Crystal record: BaRh2Zn (R-3m)

The starting structure is a calculated one from the Alexandria database (agm002360253).

r2SCAN: meta-GGA DFT (our DFT code), gave the structure
HSE06: hybrid DFT (our DFT code), relaxed for itself

Computing times, on virtual CPUs of a shared AMD EPYC server
Method | k-points | One run
r2SCAN (our DFT code) | 10×10×10 | 51 s on 1 CPU
MS-PBEl (VASP) | 10×10×10 | not given
r2SCAN+D3(BJ) (our DFT code) | 10×10×10 | 55 s on 2 CPUs
HSE06 (our DFT code) | 8×8×8 | 40 s on 4 CPUs
PBEsol+DMFT (w2dynamics) | 10×10×10 | not given
One run is the wall time to compute the 4-atom cell from scratch, at fixed geometry with those k-points, plus any analysis of its bands, orbitals and charges, which differs between methods. DMFT's k-points and times are for primitive cells, which can have fewer atoms, and one run covers its bands and all the iterations of its loop.

The plasma energy is the unscreened one, from the bands' slopes on the Fermi surface, which was sampled on a fine grid of its own, and not on the k-mesh. It is not the plasmon's energy, which is shifted by transitions between bands. Among metals that have been measured, Drude fits to optical data mostly come within 10% of such values for simple and noble metals. They are up to about 40% lower for transition metals and their compounds, and lower still for strongly correlated ones. The mean over directions is a root mean square, and can be far from the value in any one direction: here the values in the basal plane and along c differ by a factor of up to 2.2. The resistivity is only the part that phonons cause in a perfect, ordered crystal, by the Boltzmann equation with harmonic phonons and no thermal expansion. In tests, half of 74 compounds measured 1.1 to 2 times r2SCAN's value, or 1.2 to 2.1 times PBEsol's, in part from their defects. A quarter measured more, carbides often several times as much, and a few about a third less than was computed. The mean over directions is the inverse of the mean conductivity, and is near a polycrystal's value. HSE06 tends to make a metal's bands too wide and its moments too large, so a GGA is often nearer to measurement.

data_BaRh2Zn
_symmetry_space_group_name_H-M 'R-3m'
_symmetry_Int_Tables_number 166
_cell_length_a 4.45
_cell_length_b 4.45
_cell_length_c 16.458
_cell_angle_alpha 90
_cell_angle_beta 90
_cell_angle_gamma 120
loop_
_atom_site_label
_atom_site_fract_x
_atom_site_fract_y
_atom_site_fract_z
Zn1 0 0 0.5
Rh1 0 0 0.1764
Ba1 0 0 0

At 0 K, r2SCAN finds no imaginary vibration in a supercell of 256 atoms.

Property | r2SCAN | HSE06
Formation energy (eV/atom) | −0.356 | −0.411
Volume per atom (Å³) | 23.52 | 23.47
Resistivity from phonons at 300 K (mean over directions), in μΩ cm | 48.7 | n/a
Drude plasma energy (mean over directions), in eV | 2.24 | n/a

It has no band gap in r2SCAN, and the states at the Fermi level are mainly Rh d. It has none in HSE06 either. The machine-learned potential PET-OMAD-S disagrees on the formation energy, giving −0.231 eV/atom. Dynamical mean-field theory (PBEsol+DMFT in w2dynamics; U = 4.5 eV and J = 0.67 eV on Rh d) describes the paramagnet at 600 K. Such results depend on U and J. The paramagnet is a Fermi liquid. It has a mass enhancement of 1.2 and no large unscreened d moment.